Relaxed structures: PtIn2

In PtIn2, one Pt atom in 8 was replaced by Pd, Ir or Au. All runs used one cell of 24 atoms, in which the atoms and the lattice relaxed.

Pd substituting for Pt in PtIn2 (Fm-3m), 1 in 8, relaxed in r2SCAN (VASP):
{"group": "Fm-3m", "cell": {"a": 12.82}, "sites": [["In", "32f", 0.1248, 0.1248, 0.1248], ["In", "32f", 0.1251, 0.1251, 0.3749], ["Pd", "4a", 0, 0, 0], ["Pt", "4b", 0, 0, 0.5], ["Pt", "24d", 0, 0.25, 0.25]]}

Pd substituting for Pt in PtIn2 (Fm-3m), 1 in 8, relaxed in PBEsol (VASP):
{"group": "Fm-3m", "cell": {"a": 12.742}, "sites": [["In", "32f", 0.1247, 0.1247, 0.1247], ["In", "32f", 0.1251, 0.1251, 0.3749], ["Pd", "4a", 0, 0, 0], ["Pt", "4b", 0, 0, 0.5], ["Pt", "24d", 0, 0.25, 0.25]]}

Ir substituting for Pt in PtIn2 (Fm-3m), 1 in 8, relaxed in r2SCAN (VASP):
{"group": "Fm-3m", "cell": {"a": 12.81}, "sites": [["In", "32f", 0.1237, 0.1237, 0.1237], ["In", "32f", 0.1253, 0.1253, 0.3747], ["Ir", "4a", 0, 0, 0], ["Pt", "4b", 0, 0, 0.5], ["Pt", "24d", 0, 0.25, 0.25]]}

Ir substituting for Pt in PtIn2 (Fm-3m), 1 in 8, relaxed in PBEsol (VASP):
{"group": "Fm-3m", "cell": {"a": 12.735}, "sites": [["In", "32f", 0.1238, 0.1238, 0.1238], ["In", "32f", 0.1252, 0.1252, 0.3748], ["Ir", "4a", 0, 0, 0], ["Pt", "4b", 0, 0, 0.5], ["Pt", "24d", 0, 0.25, 0.25]]}

Au substituting for Pt in PtIn2 (Fm-3m), 1 in 8, relaxed in r2SCAN (VASP):
{"group": "Fm-3m", "cell": {"a": 12.859}, "sites": [["Au", "4a", 0, 0, 0], ["In", "32f", 0.1245, 0.1245, 0.3755], ["In", "32f", 0.1274, 0.1274, 0.1274], ["Pt", "4b", 0, 0, 0.5], ["Pt", "24d", 0, 0.25, 0.25]]}

Au substituting for Pt in PtIn2 (Fm-3m), 1 in 8, relaxed in PBEsol (VASP):
{"group": "Fm-3m", "cell": {"a": 12.781}, "sites": [["Au", "4a", 0, 0, 0], ["In", "32f", 0.1245, 0.1245, 0.3755], ["In", "32f", 0.1273, 0.1273, 0.1273], ["Pt", "4b", 0, 0, 0.5], ["Pt", "24d", 0, 0.25, 0.25]]}
